HfNb2In (P4/mmm)

HfNb2In was built from HfTi2In (P4/mmm) by replacing Ti by Zr, then replacing Zr by Nb.

The geometry is from r2SCAN (VASP, 500 eV cutoff) under symmetry constraints. Single-point runs followed with the hybrid HSE06 (VASP). Values from PBEsol (VASP) and the machine-learned potential PET-OMat-S follow a separate relaxation.

Computing times, on virtual CPUs of a shared Intel Xeon server
Method | k-points | One run
r2SCAN (VASP) | 9×9×9 | not given
r2SCAN (GPAW) | 9×9×9 | 3.5 min on 2 CPUs
PBEsol (VASP) | 9×9×9 | not given
r2SCAN+SOC (VASP) | 9×9×9 | not given
SCAN (VASP) | 9×9×9 | not given
OFR2 (VASP) | 9×9×9 | not given
HSE06 (VASP) | 10×10×10 | not given
PET-OMat-S | n/a | under 1 s on 1 CPU
PBEsol+DMFT (w2dynamics) | 12×12×10 | not given
One run is the wall time to compute the 4-atom cell from scratch, at fixed geometry with those k-points, plus any analysis of its bands, orbitals and charges, which differs between methods. HSE06 (VASP) takes its exact exchange from every second k-point along each axis. DMFT's k-points and times are for primitive cells, which can have fewer atoms, and one run covers its bands and all the iterations of its loop.

A machine-learned potential finds that this structure, once disturbed, distorts and gains at least 13 meV per atom. The Fermi velocity is from interpolated bands, which at times puts it 10 to 20% too low. HSE06 tends to make a metal's bands too wide and its moments too large, so a GGA is often nearer to measurement. The density of states is a broadened average over interpolated bands, and can be 20% or more from the value at the Fermi level itself.

Tetragonal, P4/mmm (No. 123), with a = 4.105 Å, c = 4.637 Å
Nb 2e (0, 1/2, 1/2)
In 1c (1/2, 1/2, 0)
Hf 1a (0, 0, 0)

Property | Method and value
Formation energy (eV/atom) | r2SCAN gives −0.090, PBEsol gives −0.054, PET-OMat-S gives −0.037
Volume per atom (Å³) | r2SCAN gives 19.53, PBEsol gives 18.99, PET-OMat-S gives 19.86
Density of states at E_F (states/eV per atom) | r2SCAN gives 0.90, HSE06 gives 0.71, PBEsol gives 0.96
Highest phonon at Γ (cm⁻¹) | PBEsol gives 214, PET-OMat-S gives 201
Mean Fermi velocity (10⁵ m/s) | r2SCAN gives 2.8, HSE06 gives 4.1, PBEsol gives 2.8

It has no band gap in r2SCAN, and the states at the Fermi level are mainly Nb d and Hf d. It has none in HSE06 either. With 12×12×12 k-points in place of 9×9×9, r2SCAN gives a mean Fermi velocity of 3.2 × 10⁵ m/s. Dynamical mean-field theory (PBEsol+DMFT in w2dynamics; U = 3 eV and J = 0.48 eV on Nb d) describes the paramagnet at 600 K. Such results depend on U and J. The paramagnet is a Fermi liquid. It has a mass enhancement of 1.1 and no large unscreened d moment.

At 0 K, r2SCAN finds it unstable against strain.